Relaxed structures: TiTaCo4Ni2

In TiTaCo4Ni2, a fraction x of the Ta atoms was replaced by W. Every composition used one cell of 16 atoms with 2 of these sites, and the atoms and the lattice relaxed.

Ti2TaWCo8Ni4 (Fmm2), spin-polarized, relaxed in r2SCAN (doubtful):
{"group": "Fmm2", "cell": {"a": 7.161, "b": 7.24, "c": 14.228}, "sites": [["Co", "8b", 0.25, 0.25, 0.2517], ["Co", "8c", 0, 0.2473, 0.1237], ["Co", "8d", 0.2464, 0, 0.8747], ["Co", "8d", 0.2476, 0, 0.1238], ["Ni", "8b", 0.25, 0.25, 0.4997], ["Ni", "8c", 0, 0.2484, 0.876], ["Ta", "4a", 0, 0, 0.5016], ["Ti", "4a", 0, 0, 0.2487], ["Ti", "4a", 0, 0, 0.7481], ["W", "4a", 0, 0, 0.0024]]}

TiWCo4Ni2 (Pmm2), spin-polarized, relaxed in PBEsol:
{"group": "Pmm2", "cell": {"a": 3.538, "b": 3.595, "c": 7.05}, "sites": [["Co", "1b", 0, 0.5, 0.7541], ["Co", "1c", 0.5, 0, 0.2466], ["Co", "1c", 0.5, 0, 0.7535], ["Co", "1d", 0.5, 0.5, 0.4999], ["Ni", "1b", 0, 0.5, 0.2484], ["Ni", "1d", 0.5, 0.5, 0.9992], ["Ti", "1a", 0, 0, 0.5028], ["W", "1a", 0, 0, 0.9955]]}

TiWCo4Ni2 (Pmm2), spin-polarized, relaxed in r2SCAN (doubtful):
{"group": "Pmm2", "cell": {"a": 3.562, "b": 3.617, "c": 7.074}, "sites": [["Co", "1b", 0, 0.5, 0.7552], ["Co", "1c", 0.5, 0, 0.2465], ["Co", "1c", 0.5, 0, 0.7554], ["Co", "1d", 0.5, 0.5, 0.4987], ["Ni", "1b", 0, 0.5, 0.2465], ["Ni", "1d", 0.5, 0.5, 0.9996], ["Ti", "1a", 0, 0, 0.5031], ["W", "1a", 0, 0, 0.995]]}
